Relaxed structures: Ti2TaAl9

Films of Ti2TaAl9 with (100) faces were cut to different thicknesses. Each has the bulk's composition, and bare surfaces. Indices refer to the conventional cell of the ordered crystal (C2/m). On the tetragonal axes of the simpler crystal in which Ti and Ta aren't told apart, (100) is of the type {112}. The in-plane lattice was held at the bulk's, and all atoms relaxed.

Ti2TaAl9 (C2/m), relaxed in PBEsol:
{"group": "C2/m", "cell": {"a": 13.771, "b": 5.399, "c": 5.055, "beta": 96.17}, "sites": [["Al", "2a", 0, 0, 0], ["Al", "4h", 0, 0.2492, 0.5], ["Al", "4i", 0.1677, 0.5, 0.3362], ["Al", "8j", 0.167, 0.2497, 0.833], ["Ta", "2b", 0, 0.5, 0], ["Ti", "4i", 0.1667, 0, 0.3326]]}

The (100) surface of Ti2TaAl9 (C2/m), 6.8 Å film, relaxed in r2SCAN:
12
Lattice="5.4094 0 0 0 5.0616 0 0 0 17.5924" pbc="T T F"
Al 0 2.845 6.357
Al 1.378 0.323 6.508
Al 4.031 0.323 6.508
Ti 2.705 2.911 6.523
Al 1.341 1.793 8.796
Al 4.069 1.793 8.796
Ta 0 4.324 8.796
Al 2.705 4.324 8.796
Ti 2.705 0.674 11.07
Al 1.378 3.263 11.084
Al 4.031 3.263 11.084
Al 0 0.741 11.236

The (100) surface of Ti2TaAl9 (C2/m), 6.8 Å film, relaxed in PBEsol:
12
Lattice="5.3989 0 0 0 5.0554 0 0 0 17.5924" pbc="T T F"
Al 0 2.84 6.358
Al 1.376 0.322 6.506
Al 4.023 0.322 6.506
Ti 2.699 2.908 6.541
Al 1.341 1.791 8.796
Al 4.058 1.791 8.796
Ta 0 4.318 8.796
Al 2.699 4.318 8.796
Ti 2.699 0.674 11.052
Al 1.376 3.259 11.086
Al 4.023 3.259 11.086
Al 0 0.741 11.234

The (100) surface of Ti2TaAl9 (C2/m), 13.7 Å film, relaxed in r2SCAN:
24
Lattice="5.4094 0 0 0 5.0616 0 0 0 24.4369" pbc="T T F"
Al 0 2.821 6.335
Al 1.388 0.317 6.492
Al 4.021 0.317 6.492
Ti 2.705 2.909 6.558
Al 1.35 1.803 8.76
Al 4.059 1.803 8.76
Ta 0 4.322 8.779
Al 2.705 4.355 8.813
Al 0 0.706 11.072
Ti 2.705 0.708 11.102
Al 1.354 3.233 11.073
Al 4.055 3.233 11.073
Ti 0 2.139 13.335
Al 2.705 2.141 13.365
Al 1.35 4.676 13.364
Al 4.059 4.676 13.364
Al 0 3.555 15.624
Al 1.355 1.045 15.677
Al 4.055 1.045 15.677
Ta 2.705 3.588 15.658
Al 1.316 2.531 17.945
Al 4.093 2.531 17.945
Ti 0 5 17.879
Al 2.705 0.027 18.102

The (100) surface of Ti2TaAl9 (C2/m), 13.7 Å film, relaxed in PBEsol:
24
Lattice="5.3989 0 0 0 5.0554 0 0 0 24.4369" pbc="T T F"
Al 0 2.824 6.342
Al 1.385 0.321 6.494
Al 4.014 0.321 6.494
Ti 2.699 2.911 6.58
Al 1.349 1.804 8.766
Al 4.05 1.804 8.766
Ta 0 4.319 8.781
Al 2.699 4.353 8.821
Al 0 0.708 11.072
Ti 2.699 0.708 11.105
Al 1.352 3.229 11.076
Al 4.047 3.229 11.076
Ti 0 2.136 13.332
Al 2.699 2.136 13.364
Al 1.348 4.67 13.361
Al 4.051 4.67 13.361
Al 0 3.547 15.616
Al 1.351 1.04 15.671
Al 4.048 1.04 15.671
Ta 2.699 3.581 15.656
Al 1.314 2.523 17.942
Al 4.085 2.523 17.942
Ti 0 4.989 17.857
Al 2.699 0.02 18.095

The (100) surface of Ti2TaAl9 (C2/m), 20.5 Å film, relaxed in r2SCAN:
36
Lattice="5.4094 0 0 0 5.0616 0 0 0 31.2813" pbc="T T F"
Al 0 2.816 6.331
Al 1.388 0.312 6.488
Al 4.022 0.312 6.488
Ti 2.705 2.907 6.55
Al 1.35 1.801 8.753
Al 4.059 1.801 8.753
Ta 0 4.319 8.778
Al 2.705 4.352 8.804
Al 0 0.711 11.07
Ti 2.705 0.704 11.086
Al 1.354 3.231 11.066
Al 4.055 3.231 11.066
Ti 0 2.146 13.348
Al 2.705 2.141 13.341
Al 1.352 4.676 13.348
Al 4.058 4.676 13.348
Al 1.35 1.055 15.641
Al 4.06 1.055 15.641
Al 0 3.586 15.641
Ta 2.705 3.586 15.641
Al 1.352 2.495 17.933
Al 4.058 2.495 17.933
Ti 0 5.026 17.933
Al 2.705 5.031 17.94
Al 0 1.398 20.211
Ti 2.705 1.406 20.195
Al 1.354 3.941 20.216
Al 4.055 3.941 20.216
Al 1.35 0.309 22.528
Al 4.059 0.309 22.528
Al 2.705 2.819 22.478
Ta 0 2.852 22.503
Ti 2.705 4.265 24.731
Al 1.388 1.798 24.794
Al 4.022 1.798 24.794
Al 0 4.355 24.95

The (100) surface of Ti2TaAl9 (C2/m), 20.5 Å film, relaxed in PBEsol:
36
Lattice="5.3989 0 0 0 5.0554 0 0 0 31.2813" pbc="T T F"
Al 0 2.825 6.343
Al 1.385 0.32 6.496
Al 4.014 0.32 6.496
Ti 2.699 2.912 6.577
Al 1.349 1.806 8.764
Al 4.05 1.806 8.764
Ta 0 4.321 8.786
Al 2.699 4.354 8.816
Al 0 0.717 11.076
Ti 2.699 0.708 11.094
Al 1.352 3.231 11.073
Al 4.047 3.231 11.073
Al 2.699 2.138 13.345
Ti 0 2.146 13.352
Al 1.349 4.674 13.35
Al 4.05 4.674 13.35
Al 1.347 1.054 15.641
Al 4.052 1.054 15.641
Al 0 3.581 15.641
Ta 2.699 3.581 15.641
Al 1.349 2.489 17.931
Al 4.05 2.489 17.931
Ti 0 5.017 17.929
Al 2.699 5.024 17.936
Al 0 1.39 20.205
Ti 2.699 1.4 20.187
Al 1.352 3.932 20.208
Al 4.047 3.932 20.208
Al 1.349 0.302 22.517
Al 4.05 0.302 22.517
Ta 0 2.842 22.495
Al 2.699 2.809 22.465
Ti 2.699 4.251 24.704
Al 1.385 1.788 24.786
Al 4.014 1.788 24.786
Al 0 4.338 24.938
